Orthorhombic Y2Sc2Sb3Te from first principles

This crystal was built from Sc4Sb3Te (Cmmm) by replacing 50% of the Sc by Y in an ordered pattern.

We optimised the atoms and lattice with plane-wave r2SCAN in VASP, keeping the symmetry. We then ran the hybrid HSE06 (VASP) on the result. For comparison we relaxed it with PBEsol (VASP) and the machine-learned potential PET-OMat-S.

Computing times, on virtual CPUs of a shared AMD EPYC server
Method | k-points | One run
r2SCAN (VASP) | 5×5×9 | not given
r2SCAN (GPAW) | 5×5×9 | 6 min on 8 CPUs
PBEsol (VASP) | 5×5×9 | not given
HSE06 (VASP) | 4×4×8 | not given
PET-OMat-S | n/a | under 1 s on 1 CPU
One run is the wall time to compute the 8-atom cell from scratch, at fixed geometry with those k-points, plus any analysis of its bands, orbitals and charges, which differs between methods. HSE06 (VASP) takes its exact exchange from every second k-point along each axis.

HSE06 tends to make a metal's bands too wide and its moments too large, so a GGA is often nearer to measurement. The density of states is a broadened average over interpolated bands, and can be 20% or more from the value at the Fermi level itself.

{"space_group": "Cmmm (No. 65)", "abc_angstrom": [8.594, 12.099, 4.292], "angles": [90, 90, 90], "sites": [["Sc", "4g", 0.2613, 0, 0], ["Y", "4j", 0, 0.2514, 0.5], ["Sb", "2c", 0, 0.5, 0.5], ["Sb", "4e", 0.25, 0.25, 0], ["Te", "2d", 0, 0, 0.5]]}

At 0 K, PET-OMat-S finds no imaginary vibration in a supercell of 16 atoms. Its r2SCAN energy of mixing from Sc4Sb3Te and Y4Sb3Te in the Cmmm structure is +33 meV/atom.

Method | Formation energy (eV/atom) | Volume per atom (Å³) | Bulk modulus (GPa) | Density of states within 0.4 eV of E_F (states/eV per atom)
r2SCAN | −1.312 | 27.89 | n/a | 0.34
HSE06 | n/a | n/a | n/a | 0.26
PBEsol | −1.135 | 26.71 | n/a | 0.34
PET-OMat-S | −1.094 | 27.85 | 60 | n/a

It has no band gap in r2SCAN, and the states at the Fermi level are mainly Sc d. It has none in HSE06 either.